Relaxed structures: ScCu2GaO4

In ScCu2GaO4, every Ga atom was replaced by Al or In. Each began in the structure of ScCu2GaO4, and the atoms and the lattice relaxed within its symmetry.

ScCu2GaO4 (P-3m1), relaxed in PBE (VASP):
{"group": "P-3m1", "cell": {"a": 3.139, "c": 11.527}, "sites": [["Cu", "2d", "1/3", "2/3", 0.247], ["Ga", "1a", 0, 0, 0], ["O", "2d", "1/3", "2/3", 0.085], ["O", "2d", "1/3", "2/3", 0.4073], ["Sc", "1b", 0, 0, 0.5]]}

ScCu2GaO4 (P-3m1), relaxed in PBE+U+D3(BJ)-ATM (our DFT code):
{"group": "P-3m1", "cell": {"a": 3.1, "c": 11.581}, "sites": [["Cu", "2d", "1/3", "2/3", 0.2469], ["Ga", "1a", 0, 0, 0], ["O", "2d", "1/3", "2/3", 0.0846], ["O", "2d", "1/3", "2/3", 0.4078], ["Sc", "1b", 0, 0, 0.5]]}

ScCu2GaO4 (P-3m1), relaxed in LDA+U (SIESTA):
{"group": "P-3m1", "cell": {"a": 3.056, "c": 11.356}, "sites": [["Cu", "2d", "1/3", "2/3", 0.2469], ["Ga", "1a", 0, 0, 0], ["O", "2d", "1/3", "2/3", 0.0856], ["O", "2d", "1/3", "2/3", 0.4069], ["Sc", "1b", 0, 0, 0.5]]}

ScCu2AlO4 (P-3m1), relaxed in PBE+U+D3(BJ)-ATM (our DFT code):
{"group": "P-3m1", "cell": {"a": 3.031, "c": 11.537}, "sites": [["Al", "1a", 0, 0, 0], ["Cu", "2d", "1/3", "2/3", 0.2432], ["O", "2d", "1/3", "2/3", 0.0799], ["O", "2d", "1/3", "2/3", 0.4048], ["Sc", "1b", 0, 0, 0.5]]}

ScCu2AlO4 (P-3m1), relaxed in LDA+U (SIESTA):
{"group": "P-3m1", "cell": {"a": 2.993, "c": 11.317}, "sites": [["Al", "1a", 0, 0, 0], ["Cu", "2d", "1/3", "2/3", 0.2432], ["O", "2d", "1/3", "2/3", 0.0809], ["O", "2d", "1/3", "2/3", 0.404], ["Sc", "1b", 0, 0, 0.5]]}

ScCu2InO4 (P-3m1), relaxed in PBE+U+D3(BJ)-ATM (our DFT code):
{"group": "P-3m1", "cell": {"a": 3.259, "c": 11.662}, "sites": [["Cu", "2d", "1/3", "2/3", 0.2551], ["In", "1a", 0, 0, 0], ["O", "2d", "1/3", "2/3", 0.0946], ["O", "2d", "1/3", "2/3", 0.4142], ["Sc", "1b", 0, 0, 0.5]]}

ScCu2InO4 (P-3m1), relaxed in LDA+U (SIESTA):
{"group": "P-3m1", "cell": {"a": 3.218, "c": 11.424}, "sites": [["Cu", "2d", "1/3", "2/3", 0.2554], ["In", "1a", 0, 0, 0], ["O", "2d", "1/3", "2/3", 0.0957], ["O", "2d", "1/3", "2/3", 0.4138], ["Sc", "1b", 0, 0, 0.5]]}

ScCu2AlO4 (P-3m1), held on the lattice of ScCu2GaO4, relaxed in PBE (VASP):
{"group": "P-3m1", "cell": {"a": 3.139, "c": 11.527}, "sites": [["Al", "1a", 0, 0, 0], ["Cu", "2d", "1/3", "2/3", 0.2436], ["O", "2d", "1/3", "2/3", 0.0795], ["O", "2d", "1/3", "2/3", 0.4058], ["Sc", "1b", 0, 0, 0.5]]}

ScCu2AlO4 (P-3m1), held on the lattice of ScCu2GaO4, relaxed in PBE+U+D3(BJ)-ATM (our DFT code):
{"group": "P-3m1", "cell": {"a": 3.1, "c": 11.581}, "sites": [["Al", "1a", 0, 0, 0], ["Cu", "2d", "1/3", "2/3", 0.2436], ["O", "2d", "1/3", "2/3", 0.0793], ["O", "2d", "1/3", "2/3", 0.4063], ["Sc", "1b", 0, 0, 0.5]]}

ScCu2AlO4 (P-3m1), held on the lattice of ScCu2GaO4, relaxed in r2SCAN (our DFT code):
{"group": "P-3m1", "cell": {"a": 3.092, "c": 11.411}, "sites": [["Al", "1a", 0, 0, 0], ["Cu", "2d", "1/3", "2/3", 0.2434], ["O", "2d", "1/3", "2/3", 0.0799], ["O", "2d", "1/3", "2/3", 0.4049], ["Sc", "1b", 0, 0, 0.5]]}

ScCu2AlO4 (P-3m1), held on the lattice of ScCu2GaO4, relaxed in LDA+U (SIESTA):
{"group": "P-3m1", "cell": {"a": 3.056, "c": 11.356}, "sites": [["Al", "1a", 0, 0, 0], ["Cu", "2d", "1/3", "2/3", 0.2437], ["O", "2d", "1/3", "2/3", 0.0805], ["O", "2d", "1/3", "2/3", 0.4054], ["Sc", "1b", 0, 0, 0.5]]}
